Relaxed structures: HfZrSnSe6

Hydrostatic pressure was applied to HfZrSnSe6. The atoms and the lattice relaxed at each pressure.

HfZrSnSe6 (P3m1), unstable to distortion according to a learned potential, relaxed in PBEsol (VASP):
{"group": "P3m1", "cell": {"a": 4.685, "c": 11.54}, "sites": [["Hf", "1a", 0, 0, 0.9937], ["Se", "1a", 0, 0, 0.2198], ["Se", "1a", 0, 0, 0.7506], ["Se", "1b", "1/3", "2/3", 0.0255], ["Se", "1b", "1/3", "2/3", 0.6389], ["Se", "1c", "2/3", "1/3", 0.4442], ["Se", "1c", "2/3", "1/3", 0.9235], ["Sn", "1b", "1/3", "2/3", 0.3321], ["Zr", "1c", "2/3", "1/3", 0.6717]]}

HfZrSnSe6 (P3m1), at 0.5 GPa, relaxed in PBEsol (VASP):
{"group": "P3m1", "cell": {"a": 4.696, "c": 11.389}, "sites": [["Hf", "1a", 0, 0, 0.9926], ["Se", "1a", 0, 0, 0.221], ["Se", "1a", 0, 0, 0.7479], ["Se", "1b", "1/3", "2/3", 0.0242], ["Se", "1b", "1/3", "2/3", 0.6405], ["Se", "1c", "2/3", "1/3", 0.4433], ["Se", "1c", "2/3", "1/3", 0.9258], ["Sn", "1b", "1/3", "2/3", 0.3319], ["Zr", "1c", "2/3", "1/3", 0.6728]]}

HfZrSnSe6 (P3m1), at 1 GPa, relaxed in PBEsol (VASP):
{"group": "P3m1", "cell": {"a": 4.71, "c": 11.211}, "sites": [["Hf", "1a", 0, 0, 0.9914], ["Se", "1a", 0, 0, 0.2225], ["Se", "1a", 0, 0, 0.7445], ["Se", "1b", "1/3", "2/3", 0.0235], ["Se", "1b", "1/3", "2/3", 0.6413], ["Se", "1c", "2/3", "1/3", 0.4419], ["Se", "1c", "2/3", "1/3", 0.9292], ["Sn", "1b", "1/3", "2/3", 0.3317], ["Zr", "1c", "2/3", "1/3", 0.6739]]}

HfZrSnSe6 (P3m1), at 1.5 GPa, relaxed in PBEsol (VASP):
{"group": "P3m1", "cell": {"a": 4.719, "c": 11.067}, "sites": [["Hf", "1a", 0, 0, 0.9906], ["Se", "1a", 0, 0, 0.2239], ["Se", "1a", 0, 0, 0.7419], ["Se", "1b", "1/3", "2/3", 0.0233], ["Se", "1b", "1/3", "2/3", 0.6415], ["Se", "1c", "2/3", "1/3", 0.4406], ["Se", "1c", "2/3", "1/3", 0.9317], ["Sn", "1b", "1/3", "2/3", 0.3316], ["Zr", "1c", "2/3", "1/3", 0.6748]]}
